Relaxed structures: Cd5ZnS3Se3

In Cd5ZnS3Se3, one Se atom in 12 (site 3 of 3) was replaced by As, Sb or Bi. All runs used one cell of 48 atoms, in which the atoms and the lattice relaxed.

Cd5ZnS3Se3 (R3), relaxed in r2SCAN+D3(BJ)-ATM:
{"group": "R3", "cell": {"a": 7.21, "c": 20.495}, "sites": [["Cd", "3a", 0, 0, 0.6748], ["Cd", "3a", 0, 0, 0.9993], ["Cd", "9b", 0.0012, 0.3429, 0.8287], ["S", "9b", 0.0224, 0.3507, 0.0385], ["Se", "3a", 0, 0, 0.2161], ["Se", "3a", 0, 0, 0.5462], ["Se", "3a", 0, 0, 0.8707], ["Zn", "3a", 0, 0, 0.3372]]}

As substituting for Se (site 3 of 3) in Cd5ZnS3Se3 (R3), 1 in 12, spin-polarized, relaxed in r2SCAN:
{"group": "R3", "cell": {"a": 14.444, "c": 20.671}, "sites": [["As", "3a", 0, 0, 0.4518], ["Cd", "3a", 0, 0, 0.3272], ["Cd", "3a", 0, 0, 0], ["Cd", "9b", 0.0002, 0.4995, 0.3259], ["Cd", "9b", 0.0014, 0.8291, 0.1701], ["Cd", "9b", 0.0018, 0.5013, 0.0013], ["Cd", "9b", 0.0019, 0.3301, 0.1712], ["Cd", "9b", 0.0039, 0.8371, 0.8383], ["Cd", "9b", 0.1625, 0.1575, 0.5066], ["S", "9b", 0.0108, 0.8353, 0.9613], ["S", "9b", 0.0114, 0.3363, 0.961], ["S", "9b", 0.1586, 0.1557, 0.6298], ["S", "9b", 0.1636, 0.6752, 0.9593], ["Se", "3a", 0, 0, 0.1279], ["Se", "3a", 0, 0, 0.785], ["Se", "9b", 0.0002, 0.4993, 0.4539], ["Se", "9b", 0.0018, 0.5017, 0.1295], ["Se", "9b", 0.1671, 0.8315, 0.1165], ["Zn", "3a", 0, 0, 0.664], ["Zn", "9b", 0.1667, 0.8323, 0.9953]]}

As substituting for Se (site 3 of 3) in Cd5ZnS3Se3 (R3), 1 in 12, spin-polarized, relaxed in PBEsol:
{"group": "R3", "cell": {"a": 14.315, "c": 20.507}, "sites": [["As", "3a", 0, 0, 0.4522], ["Cd", "3a", 0, 0, 0.3278], ["Cd", "3a", 0, 0, 0.9995], ["Cd", "9b", 0.0003, 0.4995, 0.3259], ["Cd", "9b", 0.0012, 0.8293, 0.1705], ["Cd", "9b", 0.0018, 0.5013, 0.001], ["Cd", "9b", 0.0021, 0.3306, 0.1713], ["Cd", "9b", 0.0037, 0.837, 0.8385], ["Cd", "9b", 0.1621, 0.1572, 0.5066], ["S", "9b", 0.0103, 0.8351, 0.9613], ["S", "9b", 0.0109, 0.3361, 0.961], ["S", "9b", 0.1591, 0.1562, 0.6297], ["S", "9b", 0.1639, 0.6749, 0.9594], ["Se", "3a", 0, 0, 0.1275], ["Se", "3a", 0, 0, 0.7849], ["Se", "9b", 0.0002, 0.4992, 0.454], ["Se", "9b", 0.0018, 0.5019, 0.1292], ["Se", "9b", 0.1667, 0.8314, 0.1167], ["Zn", "3a", 0, 0, 0.6636], ["Zn", "9b", 0.1667, 0.8324, 0.9953]]}

As substituting for Se (site 3 of 3) in Cd5ZnS3Se3 (R3), 1 in 12, spin-polarized, relaxed in r2SCAN+D3(BJ)-ATM:
{"group": "R3", "cell": {"a": 14.379, "c": 20.596}, "sites": [["As", "3a", 0, 0, 0.4513], ["Cd", "3a", 0, 0, 0.0002], ["Cd", "3a", 0, 0, 0.3266], ["Cd", "9b", 0.0002, 0.4995, 0.3254], ["Cd", "9b", 0.0015, 0.8289, 0.1701], ["Cd", "9b", 0.002, 0.5013, 0.0017], ["Cd", "9b", 0.002, 0.3298, 0.1713], ["Cd", "9b", 0.0041, 0.8372, 0.8384], ["Cd", "9b", 0.1623, 0.1571, 0.5068], ["S", "9b", 0.011, 0.8355, 0.9614], ["S", "9b", 0.0115, 0.3365, 0.9611], ["S", "9b", 0.1587, 0.1555, 0.6299], ["S", "9b", 0.1635, 0.6751, 0.9592], ["Se", "3a", 0, 0, 0.1281], ["Se", "3a", 0, 0, 0.7849], ["Se", "9b", 0.0002, 0.4992, 0.4535], ["Se", "9b", 0.0019, 0.5018, 0.1298], ["Se", "9b", 0.1672, 0.8313, 0.1163], ["Zn", "3a", 0, 0, 0.6642], ["Zn", "9b", 0.1668, 0.8323, 0.9953]]}

Sb substituting for Se (site 3 of 3) in Cd5ZnS3Se3 (R3), 1 in 12, spin-polarized, relaxed in r2SCAN:
{"group": "R3", "cell": {"a": 14.481, "c": 20.748}, "sites": [["Cd", "3a", 0, 0, 0], ["Cd", "3a", 0, 0, 0.319], ["Cd", "9b", 0.0005, 0.8282, 0.1681], ["Cd", "9b", 0.0026, 0.339, 0.8383], ["Cd", "9b", 0.0033, 0.5021, 0.0023], ["Cd", "9b", 0.0046, 0.8384, 0.8385], ["Cd", "9b", 0.1657, 0.3339, 0.6601], ["Cd", "9b", 0.1678, 0.6722, 0.1767], ["S", "9b", 0.0105, 0.8353, 0.9613], ["S", "9b", 0.0116, 0.3368, 0.9612], ["S", "9b", 0.1596, 0.1567, 0.6319], ["S", "9b", 0.1616, 0.675, 0.957], ["Sb", "3a", 0, 0, 0.4504], ["Se", "3a", 0, 0, 0.1277], ["Se", "3a", 0, 0, 0.785], ["Se", "9b", 0, 0.5007, 0.1301], ["Se", "9b", 0.0012, 0.4985, 0.4542], ["Se", "9b", 0.1669, 0.8323, 0.1156], ["Zn", "3a", 0, 0, 0.6642], ["Zn", "9b", 0.1665, 0.8321, 0.9944]]}

Sb substituting for Se (site 3 of 3) in Cd5ZnS3Se3 (R3), 1 in 12, spin-polarized, relaxed in PBEsol:
{"group": "R3", "cell": {"a": 14.348, "c": 20.585}, "sites": [["Cd", "3a", 0, 0, 0.319], ["Cd", "3a", 0, 0, 0.9998], ["Cd", "9b", 0.0007, 0.8283, 0.1683], ["Cd", "9b", 0.0024, 0.3389, 0.8385], ["Cd", "9b", 0.0035, 0.5021, 0.0021], ["Cd", "9b", 0.0041, 0.8381, 0.8387], ["Cd", "9b", 0.1657, 0.3339, 0.6602], ["Cd", "9b", 0.1681, 0.6721, 0.177], ["S", "9b", 0.01, 0.8351, 0.9613], ["S", "9b", 0.0111, 0.3366, 0.9612], ["S", "9b", 0.1601, 0.1571, 0.632], ["S", "9b", 0.162, 0.6747, 0.957], ["Sb", "3a", 0, 0, 0.4503], ["Se", "3a", 0, 0, 0.1274], ["Se", "3a", 0, 0, 0.7849], ["Se", "9b", 0.0004, 0.5009, 0.1298], ["Se", "9b", 0.0013, 0.4986, 0.4543], ["Se", "9b", 0.1671, 0.8322, 0.1156], ["Zn", "3a", 0, 0, 0.6639], ["Zn", "9b", 0.1665, 0.8321, 0.9943]]}

Sb substituting for Se (site 3 of 3) in Cd5ZnS3Se3 (R3), 1 in 12, spin-polarized, relaxed in r2SCAN+D3(BJ)-ATM:
{"group": "R3", "cell": {"a": 14.414, "c": 20.67}, "sites": [["Cd", "3a", 0, 0, 0.0003], ["Cd", "3a", 0, 0, 0.3183], ["Cd", "9b", 0.0005, 0.8279, 0.168], ["Cd", "9b", 0.0027, 0.3394, 0.8385], ["Cd", "9b", 0.0035, 0.5022, 0.0027], ["Cd", "9b", 0.0049, 0.8386, 0.8387], ["Cd", "9b", 0.1656, 0.3339, 0.6596], ["Cd", "9b", 0.1684, 0.6726, 0.177], ["S", "9b", 0.0106, 0.8355, 0.9614], ["S", "9b", 0.0117, 0.3371, 0.9612], ["S", "9b", 0.1597, 0.1565, 0.6321], ["S", "9b", 0.1615, 0.6749, 0.9569], ["Sb", "3a", 0, 0, 0.4498], ["Se", "3a", 0, 0, 0.1279], ["Se", "3a", 0, 0, 0.7849], ["Se", "9b", 0.0002, 0.5009, 0.1304], ["Se", "9b", 0.0013, 0.4984, 0.4538], ["Se", "9b", 0.167, 0.8322, 0.1154], ["Zn", "3a", 0, 0, 0.6643], ["Zn", "9b", 0.1666, 0.832, 0.9944]]}

Bi substituting for Se (site 3 of 3) in Cd5ZnS3Se3 (R3), 1 in 12, spin-polarized, relaxed in r2SCAN:
{"group": "R3", "cell": {"a": 14.491, "c": 20.772}, "sites": [["Bi", "3a", 0, 0, 0.4473], ["Cd", "3a", 0, 0, 0.0004], ["Cd", "3a", 0, 0, 0.3127], ["Cd", "9b", 0.0006, 0.8274, 0.167], ["Cd", "9b", 0.0024, 0.3392, 0.8385], ["Cd", "9b", 0.0037, 0.5022, 0.003], ["Cd", "9b", 0.0045, 0.8385, 0.8388], ["Cd", "9b", 0.1655, 0.3341, 0.6605], ["Cd", "9b", 0.1664, 0.6726, 0.1783], ["S", "9b", 0.0103, 0.8353, 0.9616], ["S", "9b", 0.0117, 0.337, 0.9613], ["S", "9b", 0.1598, 0.1567, 0.633], ["S", "9b", 0.1604, 0.6748, 0.9561], ["Se", "3a", 0, 0, 0.1282], ["Se", "3a", 0, 0, 0.7854], ["Se", "9b", 0, 0.5009, 0.1306], ["Se", "9b", 0.0018, 0.4983, 0.4544], ["Se", "9b", 0.1673, 0.8323, 0.1153], ["Zn", "3a", 0, 0, 0.6648], ["Zn", "9b", 0.1665, 0.8321, 0.9942]]}

Bi substituting for Se (site 3 of 3) in Cd5ZnS3Se3 (R3), 1 in 12, spin-polarized, relaxed in PBEsol:
{"group": "R3", "cell": {"a": 14.358, "c": 20.615}, "sites": [["Bi", "3a", 0, 0, 0.4469], ["Cd", "3a", 0, 0, 0.0002], ["Cd", "3a", 0, 0, 0.3122], ["Cd", "9b", 0.0009, 0.8275, 0.167], ["Cd", "9b", 0.0022, 0.339, 0.8388], ["Cd", "9b", 0.0038, 0.838, 0.839], ["Cd", "9b", 0.004, 0.5021, 0.0027], ["Cd", "9b", 0.1655, 0.3341, 0.6606], ["Cd", "9b", 0.1669, 0.6725, 0.1787], ["S", "9b", 0.0099, 0.8351, 0.9616], ["S", "9b", 0.0112, 0.3368, 0.9612], ["S", "9b", 0.1603, 0.1572, 0.6332], ["S", "9b", 0.1607, 0.6744, 0.9559], ["Se", "3a", 0, 0, 0.1279], ["Se", "3a", 0, 0, 0.7854], ["Se", "9b", 0.0006, 0.5012, 0.1303], ["Se", "9b", 0.002, 0.4985, 0.4545], ["Se", "9b", 0.1677, 0.8321, 0.1153], ["Zn", "3a", 0, 0, 0.6647], ["Zn", "9b", 0.1666, 0.8321, 0.9941]]}

Bi substituting for Se (site 3 of 3) in Cd5ZnS3Se3 (R3), 1 in 12, spin-polarized, relaxed in r2SCAN+D3(BJ)-ATM:
{"group": "R3", "cell": {"a": 14.424, "c": 20.697}, "sites": [["Bi", "3a", 0, 0, 0.4462], ["Cd", "3a", 0, 0, 0.0008], ["Cd", "3a", 0, 0, 0.3113], ["Cd", "9b", 0.0006, 0.8269, 0.1668], ["Cd", "9b", 0.0024, 0.3395, 0.8387], ["Cd", "9b", 0.004, 0.5022, 0.0035], ["Cd", "9b", 0.0047, 0.8386, 0.839], ["Cd", "9b", 0.1654, 0.334, 0.66], ["Cd", "9b", 0.1675, 0.6729, 0.1786], ["S", "9b", 0.0104, 0.8355, 0.9617], ["S", "9b", 0.0118, 0.3373, 0.9613], ["S", "9b", 0.1599, 0.1565, 0.6333], ["S", "9b", 0.1601, 0.6746, 0.9559], ["Se", "3a", 0, 0, 0.1285], ["Se", "3a", 0, 0, 0.7854], ["Se", "9b", 0.0003, 0.5012, 0.131], ["Se", "9b", 0.002, 0.4982, 0.454], ["Se", "9b", 0.1675, 0.832, 0.115], ["Zn", "3a", 0, 0, 0.6651], ["Zn", "9b", 0.1666, 0.832, 0.9942]]}
